Relaxed structures from a DFT study of Fe on Cd's site in CdSe (P63mc)

They can include metastable forms and reference structures, such as a clean host or a free molecule. Learned potentials proposed many of the starting structures, and made any amorphous part.

A periodic cell (Cd23FeSe24, atomic moments summing to 3.7 μB), relaxed in r2SCAN+rVV10:
48
Lattice="8.6326 0 -7.0431 -4.3163 7.476 -7.0431 4.3163 7.476 7.0431" pbc="T T T"
Se 4.297 4.974 -7.916
Se 2.133 8.732 -7.935
Se 6.461 8.706 -7.936
Cd 6.486 6.197 -7.067
Cd 4.361 2.481 -7.025
Fe 8.621 2.491 -7.03
Cd 2.142 6.233 -7.039
Cd -2.177 6.256 -7.023
Cd 4.307 9.967 -7.036
Cd 8.625 9.953 -7.042
Se 8.643 2.501 -4.553
Se 4.31 2.483 -4.374
Se -2.136 6.227 -4.366
Se 2.143 6.225 -4.384
Se 6.479 6.228 -4.412
Se 0.008 9.969 -4.412
Se 4.324 9.974 -4.389
Se 8.651 9.962 -4.391
Se 6.484 13.72 -4.412
Cd 2.143 1.256 -3.464
Cd 6.514 1.271 -3.548
Cd 0.007 4.956 -3.462
Cd 4.319 4.989 -3.527
Cd 8.635 4.959 -3.543
Cd -2.173 8.746 -3.547
Cd 2.162 8.721 -3.517
Cd 6.489 8.718 -3.523
Cd 0.008 12.459 -3.525
Cd 4.327 12.477 -3.525
Cd 8.633 12.461 -3.526
Se 4.312 4.985 -0.875
Se 8.644 4.987 -0.89
Se 2.147 8.684 -0.869
Se 6.507 8.723 -0.873
Se 0.001 12.45 -0.873
Se 4.29 12.472 -0.875
Se 1.994 1.304 -0.809
Se -0.005 4.825 -0.796
Se 10.932 8.797 -0.823
Cd 4.259 2.48 -0.024
Cd 2.127 6.186 0.019
Cd 6.477 6.226 0.004
Cd 10.803 6.266 -0.025
Cd 4.316 9.959 -0.028
Se 4.33 9.97 2.62
Se 2.16 6.248 2.671
Se 6.479 6.25 2.656
Cd 2.188 8.745 3.562

A periodic cell (Cd23FeSe24, charge +2), relaxed in r2SCAN+rVV10:
48
Lattice="8.6326 0 -7.0431 -4.3163 7.476 -7.0431 4.3163 7.476 7.0431" pbc="T T T"
Se 6.469 8.707 -7.97
Se 2.14 8.756 -7.955
Se 4.293 4.975 -7.935
Cd 6.446 6.201 -7.078
Cd 4.352 2.524 -6.983
Fe 8.623 2.496 -7.035
Cd -2.191 6.227 -6.978
Cd 2.148 6.254 -7.026
Cd 4.324 9.988 -7.03
Se 8.633 2.488 -4.764
Se 2.137 6.225 -4.374
Se 6.48 6.236 -4.446
Se 0.011 9.976 -4.42
Se 4.326 9.979 -4.392
Se 8.661 9.953 -4.384
Se 6.487 13.717 -4.432
Se 4.302 2.488 -4.344
Se -2.13 6.214 -4.339
Cd 6.477 1.239 -3.556
Cd 4.328 5.011 -3.551
Cd 8.629 5.001 -3.578
Cd -2.141 8.733 -3.575
Cd 2.105 1.277 -3.488
Cd 0.027 4.917 -3.503
Cd 2.17 8.722 -3.526
Cd 6.49 8.728 -3.534
Cd 0.034 12.457 -3.525
Cd 4.327 12.477 -3.523
Cd 8.623 12.454 -3.54
Se 4.333 5.004 -0.902
Se 8.658 5.01 -0.928
Se 2.153 8.666 -0.882
Se 6.549 8.72 -0.886
Se 0.018 12.452 -0.881
Se 4.291 12.511 -0.876
Se 0.023 4.627 -0.754
Se 11.083 8.911 -0.76
Se 1.847 1.43 -0.728
Cd 4.336 9.968 -0.094
Cd 4.299 2.544 -0.004
Cd 2.194 6.196 0.048
Cd 6.491 6.239 0.025
Cd 10.835 6.245 -0.022
Cd 0.009 9.945 0.003
Se 4.324 9.963 2.575
Se 2.181 6.241 2.684
Se 6.487 6.265 2.674
Cd 2.208 8.758 3.523

A periodic cell (Cd23FeSe24, charge +2, atomic moments summing to 2.2 μB), relaxed in r2SCAN+rVV10:
48
Lattice="8.6326 0 -7.0431 -4.3163 7.476 -7.0431 4.3163 7.476 7.0431" pbc="T T T"
Se 4.299 4.971 -7.912
Se 2.139 8.734 -7.938
Se 6.452 8.714 -7.947
Cd 6.474 6.213 -7.067
Cd 4.373 2.487 -7.002
Cd -2.177 6.237 -7.018
Cd 2.15 6.235 -7.034
Cd 8.626 9.933 -7.03
Cd 4.305 9.981 -7.031
Se 8.632 2.496 -4.589
Se 4.309 2.488 -4.352
Se -2.141 6.226 -4.363
Se 2.136 6.228 -4.381
Se 6.473 6.245 -4.416
Se -0.003 9.965 -4.426
Se 4.32 9.979 -4.386
Se 8.657 9.956 -4.378
Se 6.485 13.717 -4.424
Cd 8.62 4.966 -3.562
Cd -2.177 8.741 -3.557
Cd 2.131 1.251 -3.477
Cd 6.509 1.254 -3.545
Cd 0.007 4.954 -3.462
Cd 4.316 5.004 -3.53
Cd 2.154 8.723 -3.522
Cd 6.483 8.729 -3.509
Cd 0.006 12.442 -3.523
Cd 4.321 12.479 -3.525
Cd 8.629 12.457 -3.523
Se 4.307 4.988 -0.876
Se 8.645 4.997 -0.906
Se 2.148 8.677 -0.873
Se 6.523 8.723 -0.863
Se 0.006 12.432 -0.872
Se 4.297 12.476 -0.875
Se 1.989 1.304 -0.792
Se -0.019 4.807 -0.795
Se 10.958 8.829 -0.802
Fe 0.012 2.496 0.004
Cd 4.267 2.484 -0.038
Cd 2.138 6.19 0.032
Cd 6.479 6.224 0.006
Cd 10.817 6.25 -0.034
Cd 4.326 9.958 -0.047
Se 4.326 9.976 2.618
Se 2.162 6.245 2.68
Se 6.472 6.246 2.659
Cd 2.199 8.742 3.567

A periodic cell (Cd23FeSe24, charge +2, atomic moments summing to 3.7 μB), relaxed in r2SCAN+rVV10:
48
Lattice="8.6326 0 -7.0431 -4.3163 7.476 -7.0431 4.3163 7.476 7.0431" pbc="T T T"
Se 4.308 4.979 -7.925
Se 2.142 8.737 -7.94
Se 6.473 8.714 -7.942
Cd 6.471 6.214 -7.058
Cd 4.343 2.51 -7.002
Fe 8.632 2.494 -7.024
Cd -2.174 6.237 -7.006
Cd 2.155 6.24 -7.026
Cd 4.317 9.976 -7.027
Cd 8.641 9.956 -7.024
Se 8.636 2.483 -4.625
Se 4.303 2.483 -4.364
Se -2.149 6.221 -4.365
Se 2.135 6.223 -4.379
Se 6.472 6.227 -4.421
Se -0.004 9.965 -4.421
Se 4.315 9.97 -4.391
Se 8.648 9.953 -4.377
Se 6.476 13.71 -4.423
Cd 8.617 4.974 -3.552
Cd 2.123 1.248 -3.489
Cd 6.476 1.238 -3.537
Cd 0.001 4.947 -3.488
Cd 4.311 4.995 -3.53
Cd -2.156 8.724 -3.54
Cd 2.151 8.718 -3.518
Cd 6.474 8.719 -3.518
Cd 0.007 12.446 -3.523
Cd 4.313 12.465 -3.519
Cd 8.619 12.452 -3.526
Se 4.315 4.994 -0.887
Se 8.648 4.994 -0.907
Se 2.15 8.683 -0.876
Se 6.517 8.725 -0.875
Se 0.011 12.453 -0.881
Se 4.301 12.49 -0.877
Se 1.953 1.349 -0.787
Se 0.002 4.758 -0.79
Se 10.99 8.845 -0.792
Cd 4.294 2.511 -0.014
Cd 2.164 6.206 0.04
Cd 6.487 6.234 0.011
Cd 10.82 6.237 -0.017
Cd 4.324 9.972 -0.04
Se 4.319 9.965 2.615
Se 2.158 6.233 2.679
Se 6.473 6.244 2.659
Cd 2.186 8.738 3.544

A periodic cell (Cd23FeSe24, charge +4), relaxed in r2SCAN+rVV10:
48
Lattice="8.6326 0 -7.0431 -4.3163 7.476 -7.0431 4.3163 7.476 7.0431" pbc="T T T"
Se 4.292 4.984 -7.954
Se 6.468 8.719 -7.981
Se 2.162 8.758 -7.991
Cd 6.438 6.224 -7.081
Cd 6.522 13.703 -7.063
Cd 4.332 2.547 -6.977
Fe 8.636 2.501 -7.031
Cd -2.18 6.215 -6.971
Cd 2.172 6.285 -7.024
Cd 8.644 9.925 -7.012
Cd 4.327 10.007 -7.039
Se 8.642 2.498 -4.775
Se 6.478 6.243 -4.464
Se 2.129 6.234 -4.382
Se 8.66 9.94 -4.367
Se 0.014 9.973 -4.438
Se 4.313 9.979 -4.404
Se 6.477 13.702 -4.436
Se 4.29 2.488 -4.344
Se -2.125 6.228 -4.339
Cd 6.467 1.229 -3.589
Cd 4.322 5.005 -3.554
Cd 8.618 5.038 -3.561
Cd -2.123 8.738 -3.571
Cd 8.622 12.45 -3.554
Cd 0.028 4.904 -3.526
Cd 2.156 8.718 -3.515
Cd 6.46 8.727 -3.519
Cd 0.021 12.435 -3.499
Cd 4.315 12.466 -3.51
Se 4.332 5.015 -0.915
Se 8.659 5.021 -0.928
Se 2.144 8.664 -0.875
Se 6.547 8.723 -0.877
Se 0.023 12.436 -0.861
Se 4.308 12.516 -0.866
Se 0.003 4.617 -0.761
Se 1.83 1.424 -0.728
Se 11.098 8.922 -0.735
Cd 4.342 9.964 -0.085
Cd 4.358 2.564 -0.017
Cd 6.492 6.238 0.032
Cd 2.221 6.202 0.064
Se 4.316 9.954 2.579
Se 2.185 6.233 2.689
Se 6.475 6.247 2.689
Cd 2.198 8.735 3.525
Cd 6.425 8.734 3.527

A periodic cell (Cd23FeSe24, charge +4, atomic moments summing to 3.7 μB), relaxed in r2SCAN+rVV10:
48
Lattice="8.6326 0 -7.0431 -4.3163 7.476 -7.0431 4.3163 7.476 7.0431" pbc="T T T"
Se 4.309 4.983 -7.931
Se 2.148 8.734 -7.943
Se 6.476 8.704 -7.946
Cd 6.482 6.203 -7.064
Cd 4.352 2.512 -6.999
Fe 8.63 2.494 -7.017
Cd -2.176 6.247 -7.003
Cd 2.166 6.244 -7.03
Cd 4.323 9.973 -7.038
Se 8.628 2.49 -4.61
Se 4.3 2.486 -4.361
Se -2.155 6.221 -4.362
Se 2.132 6.225 -4.382
Se 6.466 6.229 -4.425
Se 8.645 9.949 -4.379
Se -0.005 9.966 -4.419
Se 4.313 9.969 -4.394
Se 6.47 13.707 -4.422
Cd 6.47 1.236 -3.541
Cd 2.118 1.255 -3.489
Cd -0.006 4.943 -3.495
Cd 4.298 4.992 -3.522
Cd 8.611 4.98 -3.548
Cd -2.162 8.727 -3.545
Cd 2.142 8.718 -3.516
Cd 6.462 8.709 -3.515
Cd -0.005 12.444 -3.522
Cd 8.607 12.443 -3.531
Cd 4.309 12.459 -3.516
Se 4.329 4.997 -0.879
Se 8.658 4.988 -0.905
Se 2.151 8.683 -0.869
Se 6.527 8.729 -0.872
Se 0.015 12.447 -0.878
Se 4.296 12.498 -0.869
Se 1.963 1.349 -0.785
Se 0.012 4.766 -0.79
Se 10.986 8.841 -0.795
Cd 4.333 9.968 -0.051
Cd 4.303 2.506 -0.02
Cd 2.173 6.2 0.038
Cd 6.501 6.234 0.018
Cd 10.82 6.244 -0.018
Cd 0.009 9.952 0.013
Se 4.319 9.971 2.603
Se 2.154 6.244 2.684
Se 6.472 6.248 2.668
Cd 2.185 8.74 3.54

A periodic cell (Cd23FeSe24, charge -2), relaxed in r2SCAN+rVV10:
48
Lattice="8.6326 0 -7.0431 -4.3163 7.476 -7.0431 4.3163 7.476 7.0431" pbc="T T T"
Cd 4.338 5.011 -10.584
Cd 6.371 8.818 -10.634
Se 2.161 8.713 -8.009
Se 6.458 8.683 -7.966
Se 4.332 4.962 -7.926
Fe 8.511 2.444 -7.222
Cd 2.165 6.228 -7.073
Cd 6.574 6.154 -7.097
Cd -2.172 6.374 -7.054
Cd 8.603 9.965 -7.06
Cd 4.304 9.94 -7.039
Se 8.665 2.513 -4.88
Se 4.308 2.475 -4.369
Se 2.141 6.218 -4.4
Se 6.508 6.213 -4.429
Se -2.105 6.255 -4.374
Se -0.004 9.979 -4.417
Se 4.328 9.966 -4.385
Se 8.671 9.97 -4.391
Se 6.485 13.725 -4.421
Cd 6.611 1.33 -3.633
Cd 8.648 4.839 -3.59
Cd 4.336 4.991 -3.529
Cd 2.144 8.723 -3.528
Cd 6.504 8.701 -3.532
Cd 4.329 12.48 -3.518
Cd 2.141 1.283 -3.376
Cd 0.01 4.964 -3.391
Se 8.612 4.945 -0.925
Se 4.296 4.982 -0.875
Se 2.134 8.712 -0.883
Se 6.479 8.704 -0.885
Se 0.017 12.471 -0.868
Se 4.277 12.486 -0.87
Se 10.897 8.78 -0.792
Se 1.922 1.458 -0.717
Se 0.084 4.708 -0.721
Cd 10.759 6.24 -0.052
Cd 4.272 2.448 -0.047
Cd 2.113 6.209 0.02
Cd 6.467 6.203 0.002
Cd 8.658 9.929 0.01
Cd 4.307 9.966 -0.034
Se 4.336 9.984 2.614
Se 2.149 6.25 2.683
Se 6.484 6.283 2.669
Cd 4.324 4.994 3.519
Cd 2.201 8.736 3.591

A periodic cell (Cd23FeSe24, charge -2, atomic moments summing to 3.5 μB), relaxed in r2SCAN+rVV10:
48
Lattice="8.6326 0 -7.0431 -4.3163 7.476 -7.0431 4.3163 7.476 7.0431" pbc="T T T"
Cd 4.324 4.998 -10.568
Cd 6.419 8.759 -10.593
Se 4.301 4.97 -7.916
Se 2.137 8.727 -7.934
Se 6.464 8.693 -7.93
Cd 6.51 6.176 -7.078
Fe 8.624 2.474 -7.047
Cd 2.144 6.231 -7.043
Cd -2.18 6.295 -7.034
Cd 4.307 9.956 -7.034
Cd 8.622 9.955 -7.043
Se 8.642 2.514 -4.576
Se 4.314 2.483 -4.383
Se -2.13 6.233 -4.378
Se 2.149 6.223 -4.391
Se 6.486 6.233 -4.417
Se -0.004 9.97 -4.404
Se 4.321 9.973 -4.385
Se 8.657 9.968 -4.39
Se 6.484 13.722 -4.411
Cd 6.541 1.292 -3.551
Cd 8.638 4.939 -3.547
Cd 4.326 4.987 -3.522
Cd 2.15 8.72 -3.519
Cd 6.491 8.721 -3.521
Cd 10.822 8.745 -3.453
Cd 0.011 12.463 -3.522
Cd 4.331 12.478 -3.517
Cd 2.153 1.264 -3.443
Cd 0.007 4.967 -3.431
Se 4.307 4.98 -0.868
Se 8.643 4.976 -0.891
Se 2.143 8.683 -0.871
Se 6.494 8.723 -0.876
Se 0.001 12.452 -0.869
Se 4.281 12.472 -0.87
Se 1.997 1.326 -0.81
Se -0.003 4.798 -0.795
Se 10.938 8.797 -0.817
Cd 4.248 2.46 -0.026
Cd 2.099 6.175 0.01
Cd 6.473 6.222 -0.001
Cd 10.792 6.286 -0.032
Cd 8.697 9.929 -0.001
Cd 4.308 9.957 -0.016
Se 4.329 9.975 2.625
Se 2.161 6.254 2.672
Se 6.485 6.253 2.652

A periodic cell (Cd23FeSe24, charge -1, atomic moments summing to 2.9 μB), relaxed in r2SCAN+rVV10:
48
Lattice="8.6326 0 -7.0431 -4.3163 7.476 -7.0431 4.3163 7.476 7.0431" pbc="T T T"
Cd 4.321 4.996 -10.569
Cd 6.42 8.752 -10.591
Se 4.304 4.972 -7.916
Se 2.138 8.728 -7.93
Se 6.467 8.697 -7.927
Cd 6.515 6.177 -7.08
Cd 4.383 2.455 -7.043
Fe 8.62 2.48 -7.041
Cd 2.148 6.231 -7.043
Cd -2.179 6.303 -7.038
Cd 4.309 9.958 -7.038
Cd 8.627 9.957 -7.046
Se 8.641 2.506 -4.569
Se 4.312 2.481 -4.382
Se -2.132 6.23 -4.38
Se 2.149 6.221 -4.389
Se 6.487 6.229 -4.416
Se -0.005 9.968 -4.402
Se 4.32 9.973 -4.386
Se 8.654 9.965 -4.391
Se 6.481 13.721 -4.411
Cd 6.54 1.289 -3.55
Cd 8.64 4.934 -3.549
Cd 4.326 4.982 -3.523
Cd 2.15 8.717 -3.52
Cd 6.489 8.716 -3.523
Cd 10.82 8.742 -3.454
Cd 0.008 12.46 -3.522
Cd 4.327 12.479 -3.521
Cd 2.151 1.264 -3.438
Cd 0.005 4.965 -3.432
Se 4.31 4.982 -0.868
Se 8.642 4.979 -0.89
Se 2.147 8.685 -0.87
Se 6.494 8.726 -0.876
Se 0.003 12.456 -0.867
Se 4.283 12.476 -0.871
Se 1.992 1.335 -0.806
Se 0 4.799 -0.798
Se 10.937 8.799 -0.818
Cd 4.247 2.46 -0.027
Cd 2.102 6.174 0.006
Cd 6.474 6.225 -0.001
Cd 10.792 6.289 -0.034
Cd 4.311 9.961 -0.016
Se 4.327 9.974 2.627
Se 2.159 6.252 2.669
Se 6.479 6.253 2.653

A periodic cell (Cd23FeSe24, charge +1, atomic moments summing to 4.4 μB), relaxed in r2SCAN+rVV10:
48
Lattice="8.6326 0 -7.0431 -4.3163 7.476 -7.0431 4.3163 7.476 7.0431" pbc="T T T"
Se 4.306 4.975 -7.925
Se 2.141 8.736 -7.938
Se 6.469 8.712 -7.943
Cd 6.464 6.211 -7.059
Cd 4.341 2.503 -7.008
Fe 8.632 2.496 -7.024
Cd -2.175 6.231 -7.01
Cd 2.15 6.238 -7.028
Cd 4.314 9.974 -7.028
Cd 8.636 9.955 -7.035
Se 8.634 2.486 -4.614
Se 4.304 2.483 -4.364
Se -2.147 6.221 -4.365
Se 2.135 6.225 -4.378
Se 6.472 6.227 -4.419
Se -0.001 9.965 -4.413
Se 4.318 9.97 -4.388
Se 8.65 9.957 -4.382
Se 6.478 13.714 -4.424
Cd 2.133 1.248 -3.483
Cd 6.479 1.244 -3.54
Cd 0.004 4.949 -3.489
Cd 4.311 4.995 -3.531
Cd 8.621 4.979 -3.549
Cd -2.155 8.727 -3.546
Cd 2.158 8.719 -3.515
Cd 6.482 8.722 -3.522
Cd 0.011 12.451 -3.525
Cd 4.322 12.471 -3.524
Cd 8.622 12.457 -3.53
Se 4.313 4.99 -0.883
Se 8.647 4.992 -0.902
Se 2.149 8.681 -0.869
Se 6.515 8.722 -0.875
Se 0.008 12.454 -0.878
Se 4.301 12.485 -0.876
Se 1.966 1.346 -0.785
Se 0.002 4.769 -0.793
Se 10.976 8.841 -0.793
Cd 4.29 2.506 -0.01
Cd 2.156 6.197 0.039
Cd 6.478 6.229 0.008
Cd 10.813 6.247 -0.025
Cd 4.322 9.964 -0.039
Se 4.325 9.963 2.62
Se 2.158 6.235 2.68
Se 6.475 6.244 2.661
Cd 2.187 8.742 3.538

A periodic cell (Cd23FeSe24, charge +3, atomic moments summing to 1.4 μB), relaxed in r2SCAN+rVV10:
48
Lattice="8.6326 0 -7.0431 -4.3163 7.476 -7.0431 4.3163 7.476 7.0431" pbc="T T T"
Se 4.297 4.97 -7.934
Se 2.144 8.744 -7.943
Se 6.475 8.695 -7.938
Cd 6.473 6.178 -7.093
Cd 4.337 2.508 -6.991
Fe 8.604 2.479 -7.012
Cd 2.16 6.249 -7.037
Cd -2.202 6.252 -6.997
Cd 4.317 9.967 -7.03
Se 8.641 2.489 -4.617
Se 4.317 2.497 -4.351
Se -2.136 6.236 -4.355
Se 2.157 6.237 -4.388
Se 6.496 6.229 -4.449
Se 0.019 9.985 -4.431
Se 4.333 9.984 -4.389
Se 8.663 9.963 -4.389
Se 6.488 13.722 -4.43
Cd 8.646 4.993 -3.551
Cd 6.497 1.242 -3.543
Cd 2.122 1.288 -3.497
Cd 0.028 4.943 -3.519
Cd 4.337 5.015 -3.547
Cd -2.127 8.748 -3.537
Cd 2.17 8.731 -3.53
Cd 6.499 8.717 -3.535
Cd 0.033 12.457 -3.524
Cd 4.335 12.48 -3.512
Cd 8.627 12.458 -3.54
Se 4.336 5.01 -0.899
Se 8.641 4.992 -0.906
Se 2.141 8.673 -0.887
Se 6.517 8.723 -0.887
Se 0.004 12.455 -0.88
Se 4.283 12.513 -0.869
Se 1.939 1.382 -0.783
Se 0.026 4.717 -0.812
Se 10.966 8.847 -0.808
Cd 4.314 9.968 -0.091
Cd 4.301 2.527 -0.032
Cd 2.183 6.195 0.033
Cd 6.487 6.237 0.029
Cd 10.812 6.24 -0.024
Cd 0.009 9.952 0.009
Se 4.318 9.971 2.573
Se 2.184 6.242 2.67
Se 6.49 6.271 2.673
Cd 2.199 8.744 3.531

A periodic cell (Cd23FeSe24, charge +3, atomic moments summing to 3 μB), relaxed in r2SCAN+rVV10:
48
Lattice="8.6326 0 -7.0431 -4.3163 7.476 -7.0431 4.3163 7.476 7.0431" pbc="T T T"
Se 6.475 8.717 -7.953
Se 4.314 4.984 -7.932
Se 2.151 8.742 -7.95
Cd 6.479 6.218 -7.078
Cd 4.353 2.516 -7.009
Fe 8.634 2.498 -7.028
Cd -2.171 6.245 -7.01
Cd 2.166 6.247 -7.04
Cd 4.323 9.981 -7.041
Se 8.637 2.497 -4.622
Se 4.307 2.493 -4.365
Se -2.141 6.227 -4.366
Se 2.142 6.23 -4.386
Se 6.476 6.237 -4.434
Se 0.006 9.973 -4.427
Se 4.322 9.977 -4.397
Se 8.653 9.958 -4.384
Se 6.483 13.716 -4.427
Cd 8.621 4.99 -3.559
Cd -2.147 8.733 -3.554
Cd 6.478 1.242 -3.55
Cd 2.132 1.257 -3.496
Cd 0.011 4.948 -3.504
Cd 4.32 5.004 -3.539
Cd 2.16 8.724 -3.526
Cd 6.481 8.722 -3.526
Cd 0.015 12.451 -3.526
Cd 4.325 12.47 -3.524
Cd 8.625 12.456 -3.538
Se 4.325 5.002 -0.89
Se 8.655 5 -0.913
Se 2.155 8.684 -0.876
Se 6.531 8.728 -0.876
Se 0.019 12.453 -0.88
Se 4.303 12.499 -0.874
Se 1.97 1.354 -0.792
Se 0.015 4.771 -0.796
Se 10.985 8.841 -0.799
Cd 4.334 9.97 -0.057
Cd 4.306 2.514 -0.028
Cd 2.172 6.206 0.037
Cd 6.494 6.235 0.009
Cd 10.825 6.24 -0.028
Cd 0.011 9.955 0.005
Se 4.327 9.971 2.602
Se 2.167 6.244 2.682
Se 6.483 6.251 2.661
Cd 2.192 8.747 3.532

A periodic cell (Cd47FeSe48, atomic moments summing to 3.7 μB), relaxed in r2SCAN+rVV10:
96
Lattice="0 0 14.0861 12.9489 7.476 0 0 14.9521 0" pbc="T T T"
Cd 2.122 6.181 0.006
Cd 6.476 6.23 0.004
Cd 4.314 9.966 0.002
Cd 8.675 9.962 0.008
Fe 12.947 9.964 0.008
Cd 2.129 13.74 0.007
Cd 6.468 13.704 0.004
Cd 12.945 17.433 0.005
Se 0.006 2.493 2.485
Se 4.31 2.493 2.642
Se 10.793 6.237 2.642
Se 10.795 13.702 2.647
Se 8.632 17.446 2.648
Se 2.158 6.23 2.652
Se 6.473 6.231 2.653
Se -0.001 9.971 2.654
Se 4.317 9.97 2.651
Se 8.64 9.97 2.657
Se 2.155 13.714 2.652
Se 6.474 13.707 2.653
Cd 2.131 1.268 3.495
Cd 0.003 4.951 3.493
Cd 4.316 4.982 3.53
Cd 8.639 4.99 3.525
Cd 2.158 8.723 3.531
Cd 6.478 8.725 3.529
Cd 10.828 8.741 3.492
Cd 4.314 12.464 3.529
Cd 8.635 12.464 3.53
Cd 6.469 16.202 3.524
Cd 10.79 16.194 3.526
Cd 12.946 19.941 3.528
Se 2.151 1.253 6.144
Se 0 4.977 6.143
Se 10.8 8.729 6.142
Se 4.316 4.984 6.18
Se 8.64 4.989 6.175
Se 2.161 8.718 6.18
Se 6.48 8.728 6.178
Se 0 12.463 6.178
Se 4.312 12.462 6.178
Se 8.636 12.461 6.18
Se 6.47 16.203 6.174
Se 10.79 16.191 6.176
Cd 0.002 2.495 7.04
Cd 6.478 6.232 7.049
Cd 0 9.967 7.05
Cd 6.474 13.709 7.049
Cd 8.633 17.446 7.049
Cd 4.304 2.488 7.054
Cd 2.149 6.221 7.053
Cd 10.795 6.246 7.054
Cd 4.318 9.969 7.058
Cd 8.648 9.966 7.052
Cd 2.155 13.721 7.051
Cd 10.802 13.697 7.058
Se 0.002 2.493 9.68
Se 4.296 2.479 9.707
Se 2.143 6.222 9.703
Se 6.472 6.229 9.697
Se 10.791 6.251 9.704
Se 0 9.97 9.698
Se 4.317 9.967 9.709
Se 8.652 9.957 9.705
Se 2.159 13.729 9.705
Se 6.475 13.705 9.698
Se 10.811 13.693 9.709
Se 8.633 17.444 9.701
Cd 2.135 1.257 10.631
Cd 0.005 4.959 10.624
Cd 4.311 4.982 10.567
Cd 8.637 4.989 10.572
Cd 2.156 8.716 10.579
Cd 6.483 8.723 10.577
Cd 10.814 8.736 10.618
Cd 0 12.466 10.566
Cd 4.312 12.464 10.578
Cd 8.636 12.456 10.565
Cd 6.471 16.199 10.574
Cd 10.792 16.192 10.573
Se 4.314 4.988 13.214
Se 8.654 4.998 13.222
Se 2.154 8.686 13.229
Se 6.495 8.731 13.225
Se 4.29 12.474 13.226
Se 8.626 12.455 13.213
Se 6.445 16.205 13.223
Se 10.788 16.171 13.222
Se 12.942 19.927 13.213
Se 2.021 1.315 13.294
Se 10.921 8.818 13.268
Se 12.928 12.294 13.273
Cd 4.264 2.489 14.08
Cd 10.81 6.277 14.078
Cd 10.807 13.666 14.082
Cd 8.626 17.441 14.084

A periodic cell (Cd47FeSe48, charge +1, atomic moments summing to 4.4 μB), relaxed in r2SCAN+rVV10:
96
Lattice="0 0 14.0861 12.9489 7.476 0 0 14.9521 0" pbc="T T T"
Fe -0.001 2.491 0.019
Cd 4.291 2.513 0.011
Cd 2.163 6.197 0.029
Cd 6.481 6.234 0.014
Cd -0.001 9.957 0.013
Cd 4.316 9.965 0.005
Cd 8.658 9.987 0.028
Cd 2.128 13.712 0.029
Cd 6.464 13.71 0.014
Cd 10.78 13.677 0.01
Cd 8.631 17.446 0
Cd 10.82 21.195 0.008
Se -0.001 2.49 2.436
Se 4.313 2.499 2.649
Se 10.786 13.7 2.648
Se 8.632 17.445 2.646
Se 10.797 21.184 2.646
Se 2.16 6.224 2.663
Se 6.474 6.23 2.657
Se -0.001 9.968 2.656
Se 4.316 9.967 2.651
Se 8.636 9.973 2.662
Se 2.151 13.706 2.663
Se 6.472 13.706 2.658
Cd 2.16 1.249 3.502
Cd 4.324 4.986 3.549
Cd 8.633 4.984 3.531
Cd 2.158 8.727 3.54
Cd 6.469 8.719 3.539
Cd 10.792 8.719 3.505
Cd 4.319 12.455 3.541
Cd 8.625 12.468 3.548
Cd 12.943 12.459 3.501
Cd 6.476 16.199 3.533
Cd 10.788 16.199 3.533
Cd 12.943 19.928 3.546
Se 2.147 1.253 6.141
Se 10.803 8.728 6.144
Se 12.947 12.445 6.141
Se 4.314 4.981 6.193
Se 2.16 8.712 6.184
Se 6.48 8.727 6.183
Se 4.308 12.46 6.185
Se 8.634 12.46 6.192
Se 6.465 16.204 6.179
Se 10.788 16.187 6.178
Se 8.642 19.939 6.177
Se 12.947 19.937 6.191
Cd 0.002 2.492 7.04
Cd 6.479 6.231 7.048
Cd 6.469 13.709 7.049
Cd 8.632 17.444 7.049
Cd 12.947 17.438 7.048
Cd 4.303 2.486 7.06
Cd 2.147 6.219 7.054
Cd 10.792 6.242 7.057
Cd 4.315 9.965 7.062
Cd 8.645 9.964 7.053
Cd 2.154 13.718 7.053
Cd 10.801 13.697 7.058
Se 0.004 2.491 9.684
Se 2.138 6.219 9.712
Se 6.473 6.228 9.697
Se 10.79 6.251 9.714
Se 0.001 9.966 9.696
Se 4.316 9.965 9.713
Se 8.65 9.955 9.71
Se 2.16 13.725 9.71
Se 6.474 13.704 9.697
Se 10.812 13.693 9.715
Se 4.295 17.429 9.717
Se 8.632 17.443 9.701
Cd 2.136 1.252 10.602
Cd 0.003 4.957 10.6
Cd 4.315 4.983 10.554
Cd 8.631 4.984 10.569
Cd 2.155 8.718 10.576
Cd 6.478 8.718 10.576
Cd 10.813 8.737 10.592
Cd 0.001 12.457 10.553
Cd 4.316 12.46 10.575
Cd 8.631 12.459 10.554
Cd 6.474 16.196 10.57
Cd 10.791 16.197 10.568
Se 4.319 4.99 13.205
Se 8.656 5.006 13.221
Se 2.152 8.685 13.227
Se 6.507 8.733 13.227
Se 0.001 12.452 13.205
Se 4.289 12.479 13.227
Se 8.622 12.46 13.205
Se 6.443 16.209 13.222
Se 10.795 16.167 13.221
Se 1.976 1.346 13.303
Se 0.001 4.776 13.301
Se 10.97 8.829 13.297

A periodic cell (Cd23FeSe24, charge +1, net moment 5 μB), relaxed in HSE06:
48
Lattice="8.6326 0 -7.0431 -4.3163 7.476 -7.0431 4.3163 7.476 7.0431" pbc="T T T"
Se 4.297 4.979 -7.924
Se 2.14 8.734 -7.94
Se 6.465 8.707 -7.944
Cd 6.449 6.213 -7.053
Cd 6.497 13.703 -7.058
Cd 4.325 2.512 -7.004
Fe 8.627 2.489 -7.028
Cd -2.181 6.216 -7.004
Cd 2.145 6.236 -7.031
Cd 4.312 9.971 -7.027
Cd 8.631 9.95 -7.034
Se 8.637 2.493 -4.589
Se 4.305 2.489 -4.36
Se -2.145 6.22 -4.36
Se 2.141 6.229 -4.38
Se 6.471 6.233 -4.415
Se 0.008 9.971 -4.41
Se 4.321 9.972 -4.388
Se 8.649 9.957 -4.382
Se 6.48 13.71 -4.417
Cd 6.47 1.236 -3.541
Cd 2.131 1.251 -3.505
Cd 0.012 4.948 -3.507
Cd 4.314 5 -3.529
Cd 8.621 4.997 -3.545
Cd -2.138 8.723 -3.545
Cd 2.164 8.722 -3.515
Cd 6.483 8.724 -3.521
Cd 0.019 12.455 -3.524
Cd 4.323 12.468 -3.521
Cd 8.623 12.453 -3.529
Se 4.317 4.992 -0.881
Se 8.645 4.99 -0.901
Se 2.144 8.68 -0.868
Se 6.514 8.721 -0.874
Se 0.005 12.446 -0.877
Se 4.294 12.484 -0.873
Se 1.984 1.33 -0.795
Se -0.001 4.79 -0.797
Se 10.948 8.823 -0.804
Cd 4.301 2.513 -0.005
Cd 2.169 6.203 0.042
Cd 6.48 6.231 0.009
Cd 4.32 9.962 -0.044
Se 4.325 9.967 2.611
Se 2.164 6.24 2.685
Se 6.482 6.246 2.661
Cd 2.19 8.747 3.523
